Relaxed structures: Y2NiN2

Films of Y2NiN2 were cut with (001) or (110) faces. Each has the bulk's composition, and bare surfaces. Indices refer to the conventional cell of the ordered crystal (I4/mmm). The in-plane lattice was held at the bulk's, and all atoms relaxed.

Y2NiN2 (I4/mmm), relaxed in r2SCAN+rVV10:
{"group": "I4/mmm", "cell": {"a": 3.438, "c": 11.968}, "sites": [["N", "4e", 0, 0, 0.157], ["Ni", "2a", 0, 0, 0], ["Y", "4e", 0, 0, 0.3494]]}

The (001) surface of Y2NiN2 (I4/mmm), 11.9 Å film, relaxed in r2SCAN:
10
Lattice="3.4477 0 0 0 3.4477 0 0 0 22.661" pbc="T T F"
N 1.724 1.724 6.414
Y 0 0 6.512
Ni 1.724 1.724 8.313
Y 0 0 10.143
N 1.724 1.724 10.211
N 0 0 12.45
Y 1.724 1.724 12.518
Ni 0 0 14.348
Y 1.724 1.724 16.149
N 0 0 16.247

The (001) surface of Y2NiN2 (I4/mmm), 11.9 Å film, relaxed in PBEsol:
10
Lattice="3.4249 0 0 0 3.4249 0 0 0 22.661" pbc="T T F"
N 1.712 1.712 6.462
Y 0 0 6.57
Ni 1.712 1.712 8.344
Y 0 0 10.157
N 1.712 1.712 10.218
N 0 0 12.443
Y 1.712 1.712 12.504
Ni 0 0 14.317
Y 1.712 1.712 16.091
N 0 0 16.199

The (001) surface of Y2NiN2 (I4/mmm), 11.9 Å film, relaxed in r2SCAN+rVV10:
10
Lattice="3.4383 0 0 0 3.4383 0 0 0 22.661" pbc="T T F"
N 1.719 1.719 6.423
Y 0 0 6.523
Ni 1.719 1.719 8.321
Y 0 0 10.143
N 1.719 1.719 10.214
N 0 0 12.447
Y 1.719 1.719 12.518
Ni 0 0 14.34
Y 1.719 1.719 16.138
N 0 0 16.238

The (110) surface of Y2NiN2 (I4/mmm), 9.7 Å film, relaxed in r2SCAN:
20
Lattice="6.4765 0.0077 0 -1.8407 4.5149 0 0 0 20.2639" pbc="T T F"
Y 1.736 0.708 6.544
N 3.814 1.555 6.539
N 0.821 2.968 6.539
Y 2.9 3.815 6.544
Ni -0.92 2.257 6.597
Ni 0 0 8.869
N 1.751 0.714 8.879
Y 3.903 1.591 8.934
Y 0.733 2.931 8.934
N 2.885 3.809 8.879
Y 1.653 0.674 11.329
Y 2.983 3.849 11.329
N 3.805 1.551 11.385
Ni -0.92 2.257 11.395
N 0.831 2.971 11.385
Ni 0 0 13.667
N 1.742 0.71 13.725
Y 3.82 1.557 13.72
Y 0.816 2.965 13.72
N 2.894 3.813 13.725

The (110) surface of Y2NiN2 (I4/mmm), 9.7 Å film, relaxed in PBEsol:
20
Lattice="6.4106 -0.0018 0 -1.8286 4.4852 0 0 0 20.2639" pbc="T T F"
Y 1.711 0.697 6.567
N 3.776 1.539 6.558
Ni -0.914 2.243 6.622
N 0.806 2.944 6.558
Y 2.871 3.786 6.567
Ni 0 0 8.869
N 1.731 0.706 8.889
Y 3.858 1.573 8.942
Y 0.724 2.91 8.942
N 2.851 3.778 8.889
Y 1.638 0.668 11.321
Y 2.944 3.816 11.321
N 3.766 1.535 11.375
Ni -0.914 2.243 11.395
N 0.816 2.948 11.375
Ni 0 0 13.642
N 1.721 0.702 13.706
Y 3.786 1.543 13.697
Y 0.797 2.94 13.697
N 2.861 3.782 13.706

The (110) surface of Y2NiN2 (I4/mmm), 9.7 Å film, relaxed in r2SCAN+rVV10:
20
Lattice="6.4588 0.0076 0 -1.8357 4.5027 0 0 0 20.2639" pbc="T T F"
Y 1.727 0.704 6.548
N 3.804 1.551 6.546
N 0.819 2.96 6.546
Y 2.896 3.806 6.548
Ni -0.918 2.251 6.606
Ni 0 0 8.873
N 1.747 0.712 8.882
Y 3.894 1.588 8.938
Y 0.729 2.923 8.938
N 2.876 3.798 8.882
Y 1.647 0.671 11.326
Y 2.977 3.839 11.326
N 3.794 1.547 11.382
Ni -0.918 2.251 11.391
N 0.829 2.964 11.382
Ni 0 0 13.658
N 1.737 0.708 13.718
Y 3.814 1.555 13.716
Y 0.81 2.956 13.716
N 2.886 3.802 13.718
